Relaxed structures: Y2Sb

The outermost plane of Y on both faces of a (001) film of Y2Sb was replaced by Sc, Er or Lu. The film has 6 atoms in its cell. They relaxed, at the in-plane lattice that an earlier step gave it.

A (001) film of Y2Sb, about 8 Å thick, relaxed in PBEsol:
6
Lattice="4.4144 0 0 0 4.4144 0 0 0 18.9026" pbc="T T F"
Y 0 2.207 6.698
Sb 2.207 0 7.035
Y 0 0 9.451
Y 2.207 2.207 9.451
Sb 0 2.207 11.868
Y 2.207 0 12.205

A (001) film of Y2Sb, about 8 Å thick, relaxed in r2SCAN:
6
Lattice="4.4144 0 0 0 4.4144 0 0 0 18.9026" pbc="T T F"
Y 0 2.207 6.64
Sb 2.207 0 6.98
Y 0 0 9.451
Y 2.207 2.207 9.451
Sb 0 2.207 11.922
Y 2.207 0 12.262

A (001) film of Y2Sb, about 8 Å thick, with Sc for the outermost Y, relaxed in PBEsol:
6
Lattice="4.4144 0 0 0 4.4144 0 0 0 18.5074" pbc="T T F"
Sc 0 2.207 6.702
Sb 2.207 0 6.859
Y 0 0 9.254
Y 2.207 2.207 9.254
Sb 0 2.207 11.649
Sc 2.207 0 11.806

A (001) film of Y2Sb, about 8 Å thick, with Sc for the outermost Y, relaxed in r2SCAN:
6
Lattice="4.4144 0 0 0 4.4144 0 0 0 18.5074" pbc="T T F"
Sc 0 2.207 6.653
Sb 2.207 0 6.807
Y 0 0 9.254
Y 2.207 2.207 9.254
Sb 0 2.207 11.701
Sc 2.207 0 11.854

A (001) film of Y2Sb, about 8 Å thick, with Er for the outermost Y, spin-polarized, relaxed in PBEsol:
6
Lattice="4.4144 0 0 0 4.4144 0 0 0 18.5074" pbc="T T F"
Er 0 2.207 6.432
Sb 2.207 0 6.885
Y 0 0 9.254
Y 2.207 2.207 9.254
Sb 0 2.207 11.622
Er 2.207 0 12.075

A (001) film of Y2Sb, about 8 Å thick, with Lu for the outermost Y, relaxed in PBEsol:
6
Lattice="4.4144 0 0 0 4.4144 0 0 0 18.5074" pbc="T T F"
Lu 0 2.207 6.62
Sb 2.207 0 6.819
Y 0 0 9.254
Y 2.207 2.207 9.254
Sb 0 2.207 11.688
Lu 2.207 0 11.887

A (001) film of Y2Sb, about 8 Å thick, with Lu for the outermost Y, relaxed in r2SCAN:
6
Lattice="4.4144 0 0 0 4.4144 0 0 0 18.5074" pbc="T T F"
Lu 0 2.207 6.563
Sb 2.207 0 6.758
Y 0 0 9.254
Y 2.207 2.207 9.254
Sb 0 2.207 11.749
Lu 2.207 0 11.944
